Computed properties of Fe2Co4MnNi (P4/mmm)

Fe2Co4MnNi was modelled from FeCo2Ni (P4/mmm; itself made from FePt2Ni by substitution) by making a 1 + 1 superlattice of Ni and Mn (001) planes.

VASP relaxed the cell in PBEsol, with PBE PAW potentials (Mn_pv, Fe, Co, Ni), a 500 eV cutoff, Gaussian smearing of 0.1 eV. That geometry also served for r2SCAN (Quantum ESPRESSO). A copy was also relaxed with the machine-learned potential MACE-MPA-0.

Computing times, on virtual CPUs of a shared server
Method | k-points | One run
PBEsol (VASP) | 11×11×6 | not given
r2SCAN (Quantum ESPRESSO) | 11×11×6 | 14 min on 16 CPUs
MACE-MPA-0 | n/a | under 1 s on 1 CPU
One run is the wall time to compute the 8-atom cell from scratch, at fixed geometry with those k-points, plus any analysis of its bands, orbitals and charges, which differs between methods.

The density of states is a broadened average over interpolated bands, and can be 20% or more from the value at the Fermi level itself. The formation energy's elemental references include antiferromagnetic fcc Mn. The spins were started parallel, and another order may lie lower.

The crystal is tetragonal (P4/mmm). Its primitive cell in extended XYZ format, in Å:
8
Lattice="3.4838 0 0 0 3.4838 0 0 0 6.9344" pbc="T T T"
Fe 0 0 0
Fe 0 0 3.467
Co 1.742 0 1.725
Co 1.742 0 5.209
Co 0 1.742 1.725
Co 0 1.742 5.209
Mn 1.742 1.742 0
Ni 1.742 1.742 3.467

At 0 K, MACE-MPA-0 finds no imaginary vibration in a supercell of 32 atoms.

Property | Method and value
Formation energy (eV/atom) | MACE-MPA-0 gives 0.025
Spin moment per atom (μB) | r2SCAN gives 2.11
Volume per atom (Å³) | MACE-MPA-0 gives 11.21
Bulk modulus (GPa) | MACE-MPA-0 gives 143
Density of states within 0.4 eV of E_F (states/eV per atom) | r2SCAN gives 0.82

The force field MEAM disagrees on the bulk modulus, giving 203 GPa. PBE in the program Quantum ESPRESSO has no result, as it failed a test of convergence. Local-orbital LDA in the program CP2K has no result, as it didn't converge within the allowed steps.